Relaxed structures: Zn4SSeTe2

One point defect at a time was put into Zn4SSeTe2: S vacancy; Se-on-S antisite; Te-on-Zn antisite (next to 2 Se and 2 Te). The perfect cell has 32 atoms. Its lattice was held, and the atoms relaxed.

Zn4SSeTe2 (Pmm2), relaxed in HSE06:
{"group": "Pmm2", "cell": {"a": 4.149, "b": 8.305, "c": 5.832}, "sites": [["S", "1d", 0.5, 0.5, 0.9991], ["Se", "1c", 0.5, 0, 0.0014], ["Te", "2g", 0, 0.2544, 0.5001], ["Zn", "1a", 0, 0, 0.7647], ["Zn", "1b", 0, 0.5, 0.7838], ["Zn", "2h", 0.5, 0.2597, 0.2254]]}

Zn4SSeTe2 (Pmm2), relaxed in PBEsol:
{"group": "Pmm2", "cell": {"a": 4.099, "b": 8.204, "c": 5.754}, "sites": [["S", "1d", 0.5, 0.5, 0.9987], ["Se", "1c", 0.5, 0, 0.0018], ["Te", "2g", 0, 0.2546, 0.5001], ["Zn", "1a", 0, 0, 0.7647], ["Zn", "1b", 0, 0.5, 0.785], ["Zn", "2h", 0.5, 0.2601, 0.2248]]}

Zn4SSeTe2 (Pmm2), relaxed in r2SCAN+D4:
{"group": "Pmm2", "cell": {"a": 4.112, "b": 8.231, "c": 5.768}, "sites": [["S", "1d", 0.5, 0.5, 0.9988], ["Se", "1c", 0.5, 0, 0.0017], ["Te", "2g", 0, 0.2545, 0.5001], ["Zn", "1a", 0, 0, 0.7649], ["Zn", "1b", 0, 0.5, 0.7847], ["Zn", "2h", 0.5, 0.2599, 0.2249]]}

A neutral S vacancy in Zn4SSeTe2 (Pmm2), 32-atom cell, relaxed in HSE06:
{"group": "Fmm2", "cell": {"a": 16.597, "b": 16.609, "c": 11.665}, "sites": [["S", "4a", 0, 0, 0.125], ["S", "8d", 0.2417, 0, 0.1171], ["Se", "8b", 0.25, 0.25, 0.1273], ["Se", "8c", 0, 0.2458, 0.6145], ["Te", "16e", 0.1215, 0.1224, 0.3772], ["Te", "16e", 0.1241, 0.1258, 0.8724], ["Zn", "8c", 0, 0.0765, 0.5182], ["Zn", "8c", 0, 0.1206, 0.0155], ["Zn", "8d", 0.1226, 0, 0.2351], ["Zn", "8d", 0.1612, 0, 0.756], ["Zn", "16e", 0.1196, 0.2466, 0.2373], ["Zn", "16e", 0.249, 0.125, 0.5086]]}

A neutral S vacancy in Zn4SSeTe2 (Pmm2), 32-atom cell, relaxed in PBEsol:
{"group": "Fmm2", "cell": {"a": 16.394, "b": 16.408, "c": 11.508}, "sites": [["S", "4a", 0, 0, 0.1255], ["S", "8d", 0.2414, 0, 0.1162], ["Se", "8b", 0.25, 0.25, 0.1275], ["Se", "8c", 0, 0.244, 0.6127], ["Te", "16e", 0.1201, 0.1222, 0.3787], ["Te", "16e", 0.1239, 0.1258, 0.8717], ["Zn", "8c", 0, 0.0768, 0.5244], ["Zn", "8c", 0, 0.1204, 0.0151], ["Zn", "8d", 0.123, 0, 0.2353], ["Zn", "8d", 0.1579, 0, 0.7514], ["Zn", "16e", 0.1193, 0.2462, 0.2374], ["Zn", "16e", 0.2489, 0.1245, 0.5081]]}

A neutral S vacancy in Zn4SSeTe2 (Pmm2), 32-atom cell, relaxed in r2SCAN:
{"group": "Fmm2", "cell": {"a": 16.514, "b": 16.525, "c": 11.587}, "sites": [["S", "4a", 0, 0, 0.1254], ["S", "8d", 0.2413, 0, 0.1168], ["Se", "8b", 0.25, 0.25, 0.1273], ["Se", "8c", 0, 0.246, 0.6143], ["Te", "16e", 0.1213, 0.1224, 0.3779], ["Te", "16e", 0.1239, 0.1256, 0.8718], ["Zn", "8c", 0, 0.0755, 0.5193], ["Zn", "8c", 0, 0.1203, 0.0155], ["Zn", "8d", 0.1227, 0, 0.2354], ["Zn", "8d", 0.1609, 0, 0.7547], ["Zn", "16e", 0.1195, 0.2464, 0.2373], ["Zn", "16e", 0.2493, 0.1248, 0.5085]]}

A neutral S vacancy in Zn4SSeTe2 (Pmm2), 32-atom cell, relaxed in r2SCAN+D4:
{"group": "Fmm2", "cell": {"a": 16.448, "b": 16.462, "c": 11.536}, "sites": [["S", "4a", 0, 0, 0.1253], ["S", "8d", 0.2414, 0, 0.1165], ["Se", "8b", 0.25, 0.25, 0.1273], ["Se", "8c", 0, 0.2452, 0.6138], ["Te", "16e", 0.1207, 0.1222, 0.3785], ["Te", "16e", 0.1238, 0.1256, 0.8714], ["Zn", "8c", 0, 0.0761, 0.5228], ["Zn", "8c", 0, 0.1205, 0.0153], ["Zn", "8d", 0.1228, 0, 0.2354], ["Zn", "8d", 0.1587, 0, 0.7521], ["Zn", "16e", 0.1195, 0.2462, 0.2375], ["Zn", "16e", 0.2492, 0.1247, 0.5082]]}

A neutral Se-on-S antisite in Zn4SSeTe2 (Pmm2), 32-atom cell, relaxed in HSE06:
{"group": "Fmm2", "cell": {"a": 16.597, "b": 16.609, "c": 11.665}, "sites": [["S", "4a", 0, 0, 0.1254], ["S", "8d", 0.2483, 0, 0.1252], ["Se", "4a", 0, 0, 0.6259], ["Se", "8b", 0.25, 0.25, 0.1242], ["Se", "8c", 0, 0.2484, 0.1246], ["Te", "16e", 0.1254, 0.1234, 0.8759], ["Te", "16e", 0.1257, 0.1232, 0.374], ["Zn", "8c", 0, 0.1194, 0.0121], ["Zn", "8c", 0, 0.125, 0.5086], ["Zn", "8d", 0.124, 0, 0.2332], ["Zn", "8d", 0.1301, 0, 0.7366], ["Zn", "16e", 0.1254, 0.2499, 0.7422], ["Zn", "16e", 0.25, 0.1205, 0.5128]]}

A neutral Se-on-S antisite in Zn4SSeTe2 (Pmm2), 32-atom cell, relaxed in PBEsol:
{"group": "Fmm2", "cell": {"a": 16.394, "b": 16.408, "c": 11.508}, "sites": [["S", "4a", 0, 0, 0.1256], ["S", "8d", 0.2481, 0, 0.1253], ["Se", "4a", 0, 0, 0.6261], ["Se", "8b", 0.25, 0.25, 0.124], ["Se", "8c", 0, 0.2482, 0.1246], ["Te", "16e", 0.1254, 0.1234, 0.8759], ["Te", "16e", 0.1258, 0.1231, 0.374], ["Zn", "8c", 0, 0.1192, 0.0123], ["Zn", "8c", 0, 0.125, 0.5087], ["Zn", "8d", 0.124, 0, 0.2326], ["Zn", "8d", 0.1304, 0, 0.7362], ["Zn", "16e", 0.1254, 0.2499, 0.7422], ["Zn", "16e", 0.25, 0.1203, 0.5131]]}

A neutral Se-on-S antisite in Zn4SSeTe2 (Pmm2), 32-atom cell, relaxed in r2SCAN:
{"group": "Fmm2", "cell": {"a": 16.514, "b": 16.525, "c": 11.587}, "sites": [["S", "4a", 0, 0, 0.1254], ["S", "8d", 0.2482, 0, 0.1252], ["Se", "4a", 0, 0, 0.6259], ["Se", "8b", 0.25, 0.25, 0.1242], ["Se", "8c", 0, 0.2484, 0.1246], ["Te", "16e", 0.1254, 0.1234, 0.8759], ["Te", "16e", 0.1257, 0.1232, 0.374], ["Zn", "8c", 0, 0.1193, 0.0122], ["Zn", "8c", 0, 0.125, 0.5087], ["Zn", "8d", 0.124, 0, 0.2329], ["Zn", "8d", 0.1302, 0, 0.7365], ["Zn", "16e", 0.1254, 0.2499, 0.7421], ["Zn", "16e", 0.25, 0.1205, 0.513]]}

A neutral Se-on-S antisite in Zn4SSeTe2 (Pmm2), 32-atom cell, relaxed in r2SCAN+D4:
{"group": "Fmm2", "cell": {"a": 16.448, "b": 16.462, "c": 11.536}, "sites": [["S", "4a", 0, 0, 0.1255], ["S", "8d", 0.2482, 0, 0.1253], ["Se", "4a", 0, 0, 0.626], ["Se", "8b", 0.25, 0.25, 0.1241], ["Se", "8c", 0, 0.2483, 0.1246], ["Te", "16e", 0.1254, 0.1234, 0.8759], ["Te", "16e", 0.1257, 0.1231, 0.374], ["Zn", "8c", 0, 0.1193, 0.0123], ["Zn", "8c", 0, 0.125, 0.5088], ["Zn", "8d", 0.124, 0, 0.2327], ["Zn", "8d", 0.1303, 0, 0.7363], ["Zn", "16e", 0.1254, 0.2499, 0.7421], ["Zn", "16e", 0.25, 0.1204, 0.5131]]}

A neutral Te-on-Zn antisite (next to 2 Se and 2 Te) in Zn4SSeTe2 (Pmm2), 32-atom cell, spin-polarized, relaxed in HSE06:
{"group": "Fmm2", "cell": {"a": 16.597, "b": 16.609, "c": 11.665}, "sites": [["S", "16e", 0.1243, 0.2486, 0.5042], ["Se", "8d", 0.1198, 0, 0.5032], ["Se", "8d", 0.1571, 0, 0.9843], ["Te", "4a", 0, 0, 0.0431], ["Te", "8c", 0, 0.1251, 0.2525], ["Te", "8c", 0, 0.1271, 0.7581], ["Te", "16e", 0.2471, 0.13, 0.2506], ["Zn", "4a", 0, 0, 0.6254], ["Zn", "8b", 0.25, 0.25, 0.1061], ["Zn", "8c", 0, 0.2494, 0.1153], ["Zn", "8d", 0.2372, 0, 0.6303], ["Zn", "16e", 0.123, 0.129, 0.3911], ["Zn", "16e", 0.1294, 0.1348, 0.8871]]}

A neutral Te-on-Zn antisite (next to 2 Se and 2 Te) in Zn4SSeTe2 (Pmm2), 32-atom cell, spin-polarized, relaxed in PBEsol:
{"group": "Fmm2", "cell": {"a": 16.394, "b": 16.408, "c": 11.508}, "sites": [["S", "16e", 0.1238, 0.2483, 0.5047], ["Se", "8d", 0.12, 0, 0.5038], ["Se", "8d", 0.1599, 0, 0.9822], ["Te", "4a", 0, 0, 0.0359], ["Te", "8c", 0, 0.1223, 0.2506], ["Te", "8c", 0, 0.1274, 0.7586], ["Te", "16e", 0.2467, 0.1308, 0.2511], ["Zn", "4a", 0, 0, 0.6259], ["Zn", "8b", 0.25, 0.25, 0.1044], ["Zn", "8c", 0, 0.2485, 0.1161], ["Zn", "8d", 0.237, 0, 0.6328], ["Zn", "16e", 0.1222, 0.129, 0.3916], ["Zn", "16e", 0.1294, 0.1352, 0.888]]}

A neutral Te-on-Zn antisite (next to 2 Se and 2 Te) in Zn4SSeTe2 (Pmm2), 32-atom cell, spin-polarized, relaxed in r2SCAN:
{"group": "Fmm2", "cell": {"a": 16.514, "b": 16.525, "c": 11.587}, "sites": [["S", "16e", 0.1242, 0.2487, 0.5043], ["Se", "8d", 0.1197, 0, 0.5034], ["Se", "8d", 0.1584, 0, 0.9834], ["Te", "4a", 0, 0, 0.0417], ["Te", "8c", 0, 0.1255, 0.2534], ["Te", "8c", 0, 0.1271, 0.7581], ["Te", "16e", 0.2469, 0.1302, 0.2504], ["Zn", "4a", 0, 0, 0.6256], ["Zn", "8b", 0.25, 0.25, 0.1054], ["Zn", "8c", 0, 0.2494, 0.1153], ["Zn", "8d", 0.237, 0, 0.6307], ["Zn", "16e", 0.1231, 0.1292, 0.3916], ["Zn", "16e", 0.1297, 0.1349, 0.8871]]}

A neutral Te-on-Zn antisite (next to 2 Se and 2 Te) in Zn4SSeTe2 (Pmm2), 32-atom cell, spin-polarized, relaxed in r2SCAN+D4:
{"group": "Fmm2", "cell": {"a": 16.448, "b": 16.462, "c": 11.536}, "sites": [["S", "16e", 0.124, 0.2486, 0.5043], ["Se", "8d", 0.1197, 0, 0.5035], ["Se", "8d", 0.1589, 0, 0.9833], ["Te", "4a", 0, 0, 0.0403], ["Te", "8c", 0, 0.1247, 0.2528], ["Te", "8c", 0, 0.1273, 0.7581], ["Te", "16e", 0.2468, 0.1304, 0.2504], ["Zn", "4a", 0, 0, 0.6259], ["Zn", "8b", 0.25, 0.25, 0.1048], ["Zn", "8c", 0, 0.2491, 0.1153], ["Zn", "8d", 0.2368, 0, 0.6315], ["Zn", "16e", 0.1229, 0.129, 0.3917], ["Zn", "16e", 0.1296, 0.1348, 0.8873]]}
